Computed properties of Hf2ZrS3Se3 (P3m1)

The starting structure is that of HfS2 (P-3m1), with 1/2 of the S replaced by Se and 1/3 of the Hf replaced by Zr in one ordered arrangement.

Structure relaxed by rev-vdW-DF2 in the program VASP. Also run on that structure: the hybrid HSE06@PBE (GPAW) and LAK (VASP).

Computing times, on virtual CPUs of a shared server
Method | k-points | One run
rev-vdW-DF2 (VASP) | 10×10×2 | not given
LAK (VASP) | 10×10×2 | not given
HSE06@PBE (GPAW) | 5×5×1 | 1.7 min on 2 CPUs
One run is the wall time to compute the 9-atom cell from scratch, at fixed geometry with those k-points, plus any analysis of its bands, orbitals and charges, which differs between methods.

The HSE06@PBE k-mesh misses a band edge, which was reached by a step of 0.10 eV along the rev-vdW-DF2 bands. The formation energy's elemental references include the S8 molecule.

Trigonal, P3m1 (No. 156), with a = 3.681 Å, c = 18.002 Å
S 1b (1/3, 2/3, 0.0800), 1b (1/3, 2/3, 0.4133), 1c (2/3, 1/3, 0.9219)
Se 1c (2/3, 1/3, 0.2453), 1c (2/3, 1/3, 0.5769), 1b (1/3, 2/3, 0.7583)
Zr 1a (0, 0, 0.6676)
Hf 1a (0, 0, 0.0010), 1a (0, 0, 0.3357)

Zr has 6 Se at 2.68 Å.

Band gap (eV): rev-vdW-DF2 gives 0.09, HSE06@PBE gives 0.91, LAK gives 0.56
Formation energy (eV/atom): rev-vdW-DF2 gives −1.538
Volume per atom (Å³): rev-vdW-DF2 gives 23.47